Trigonal MnCr2SnSe6 from first principles

MnCr2SnSe6 was built from MnCr2GeSe6 (R3) by replacing Ge by Sn.

How was it computed?
r2SCAN: meta-GGA DFT (our DFT code), gave the structure
HSE06: hybrid DFT (our DFT code), at the r2SCAN geometry
PBEsol: plane-wave DFT (our DFT code), relaxed for itself

Computing times, on virtual CPUs of a shared AMD EPYC server
Method | k-points | One run
r2SCAN (our DFT code) | 6×6×6 | 2.4 min on 2 CPUs
r2SCAN (VASP) | 6×6×6 | not given
PBEsol (our DFT code) | 6×6×6 | 2.2 min on 1 CPU
TM (VASP) | 6×6×6 | not given
HSE06 (our DFT code) | 6×6×6 | 99 s on 16 CPUs
PBEsol+DMFT (w2dynamics) | 6×6×6 | not given
One run is the wall time to compute the 10-atom cell from scratch, at fixed geometry with those k-points, plus any analysis of its bands, orbitals and charges, which differs between methods. DMFT's k-points and times are for primitive cells, which can have fewer atoms, and one run covers its bands and all the iterations of its loop.

The formation energy's elemental references include antiferromagnetic fcc Mn. Bulk MnCr2SnSe6 was computed with parallel spins. At its relaxed geometry under PBEsol, the lower of two antiparallel starts ends about 90 meV per magnetic atom higher, and no other order was tried. That test may not hold for r2SCAN, which finds much larger moments.

Where are the atoms?
The crystal is trigonal (R3). Its primitive cell in POSCAR format:
MnCr2SnSe6
1.0
3.2914 1.9003 5.8975
-3.2914 1.9003 5.8975
0 -3.8006 5.8975
Cr Mn Sn Se
2 1 1 6
Direct
0.8071 0.8071 0.8071
0.3085 0.3085 0.3085
0.0081 0.0081 0.0081
0.5046 0.5046 0.5046
0.4196 0.0827 0.7006
0.0827 0.7006 0.4196
0.7006 0.4196 0.0827
0.5936 0.9238 0.1931
0.9238 0.1931 0.5936
0.1931 0.5936 0.9238

What is known of its stability?
At 0 K, the machine-learned potential MACE-MPA-0 finds no imaginary vibration in a supercell of 80 atoms.

What does the calculation predict?
Band gap (eV): r2SCAN gives 0.12, HSE06 gives 0.60, PBEsol gives 0.00
Formation energy (eV/atom): r2SCAN gives −0.670, PBEsol gives −0.382
Spin moment per atom (μB): r2SCAN gives 1.10, HSE06 gives 1.10, PBEsol gives 0.91
Volume per atom (Å³): r2SCAN gives 22.13, PBEsol gives 20.84

The r2SCAN gap is so narrow that the bands may be crossed or inverted. Dynamical mean-field theory (PBEsol+DMFT in w2dynamics; U = 4.5 eV and J = 0.7 eV on Cr d; U = 6 eV and J = 0.76 eV on Mn d; a static U of 3 eV on Se p) describes the paramagnet at 600 K. Such results depend on U and J, and a gap is typically 0.6 eV off. The paramagnet is an insulator, whose states are 26% Cr and Mn d just below the gap and 52% just above. It has a gap of about 0.2 eV and unscreened d moments of up to 4.3 μB.